Relaxed structures: Ge4SSeTe2

In Ge4SSeTe2, every Ge atom was replaced by Cd, Sn or Pb. Each began in the structure of Ge4SSeTe2, and the atoms and the lattice relaxed within its symmetry.

Ge4SSeTe2 (Pm), relaxed in rev-vdW-DF2 (VASP):
{"group": "Pm", "cell": {"a": 4.538, "b": 3.994, "c": 11.114, "beta": 90.52}, "sites": [["Ge", "1a", 0.5848, 0, 0.6094], ["Ge", "1a", 0.8989, 0, 0.1355], ["Ge", "1b", 0.0932, 0.5, 0.886], ["Ge", "1b", 0.3655, 0.5, 0.3755], ["S", "1a", 0.0251, 0, 0.3475], ["Se", "1b", 0.521, 0.5, 0.1518], ["Te", "1a", 0.5092, 0, 0.8574], ["Te", "1b", 0.0024, 0.5, 0.6369]]}

Cd4SSeTe2 (Pm), unstable to distortion according to a learned potential, relaxed in rev-vdW-DF2 (VASP):
{"group": "Pm", "cell": {"a": 4.222, "b": 4.192, "c": 11.55, "beta": 90.01}, "sites": [["Cd", "1a", 0.7209, 0, 0.1406], ["Cd", "1a", 0.7637, 0, 0.603], ["Cd", "1b", 0.1574, 0.5, 0.3659], ["Cd", "1b", 0.2631, 0.5, 0.8891], ["S", "1a", 0.78, 0, 0.369], ["Se", "1b", 0.2772, 0.5, 0.1347], ["Te", "1a", 0.7662, 0, 0.8806], ["Te", "1b", 0.2714, 0.5, 0.617]]}

Sn4SSeTe2 (Pm), relaxed in rev-vdW-DF2 (VASP):
{"group": "Pm", "cell": {"a": 4.627, "b": 4.284, "c": 11.773, "beta": 90.29}, "sites": [["S", "1a", 0.9999, 0, 0.3509], ["Se", "1b", 0.495, 0.5, 0.147], ["Sn", "1a", 0.5887, 0, 0.6026], ["Sn", "1a", 0.8977, 0, 0.1315], ["Sn", "1b", 0.0951, 0.5, 0.8951], ["Sn", "1b", 0.3626, 0.5, 0.3773], ["Te", "1a", 0.5332, 0, 0.8556], ["Te", "1b", 0.0277, 0.5, 0.6399]]}

Sn4SSeTe2 (Pm), held on the lattice of Ge4SSeTe2, relaxed in rev-vdW-DF2 (VASP):
{"group": "Pm", "cell": {"a": 4.532, "b": 3.998, "c": 11.211, "beta": 90.56}, "sites": [["S", "1a", 0.9897, 0, 0.3558], ["Se", "1b", 0.4883, 0.5, 0.1425], ["Sn", "1a", 0.5807, 0, 0.5942], ["Sn", "1a", 0.9139, 0, 0.1271], ["Sn", "1b", 0.0793, 0.5, 0.9034], ["Sn", "1b", 0.3784, 0.5, 0.381], ["Te", "1a", 0.5357, 0, 0.8572], ["Te", "1b", 0.034, 0.5, 0.639]]}
